NaBiO2 (P4mm)

This crystal was built from AgBiO2 (P4mm; itself made from SnO by substitution) by replacing Ag by Li, then replacing Li by Na.

Method
The geometry is from PBE+D3(BJ) (our DFT code, 420 eV cutoff) under symmetry constraints. Single-point runs followed with the hybrid HSE06 (VASP).

Computing times, on virtual CPUs of a shared Intel Xeon (Granite Rapids) server
Method | k-points | One run
PBE+D3(BJ) (our DFT code) | 9×9×10 | 37 s on 1 CPU
HSE06 (VASP) | 5×5×5 | not given
One run is the wall time to compute the 4-atom cell from scratch, at fixed geometry with those k-points, plus any analysis of its bands, orbitals and charges, which differs between methods.

A machine-learned potential finds that this structure, once disturbed, distorts and gains at least 123 meV per atom. The HSE06 k-mesh misses a band edge, which was reached by a step of 0.56 eV along the PBE+D3(BJ) bands. Spin-orbit coupling is left out of the properties listed below, though the crystal holds Bi. In PBE+D3(BJ), the conduction edge lies off the points of symmetry and was only roughly located, which at times puts the electron mass 10% or more off.

Structure
The crystal is tetragonal, P4mm (No. 99), with a = 4.121 Å, c = 3.580 Å. Its sites are O 2c (0, 1/2, 0.992); Na 1a (0, 0, 0.267); Bi 1b (1/2, 1/2, 0.749). Na has 4 O at 2.28 Å; Bi has 4 O at 2.24 Å.

Stability
At 0 K, PBE+D3(BJ) finds it unstable against strain.

Properties
Band gap (eV): PBE+D3(BJ) gives 1.01, HSE06 gives 2.04
Formation energy (eV/atom): PBE+D3(BJ) gives −1.279
Volume per atom (Å³): PBE+D3(BJ) gives 15.20
Harmonic-mean electron mass (m_e): PBE+D3(BJ) gives 0.314
Highest TO phonon at Γ (cm⁻¹): PBE+D3(BJ) gives 384

In PBE+D3(BJ) the gap is indirect; the valence edge is mainly O p; the conduction edge is mainly Bi p and O p.

Experiment
A sample of this composition has been made, with a cell that fits C2/c (Keller et al., 2008).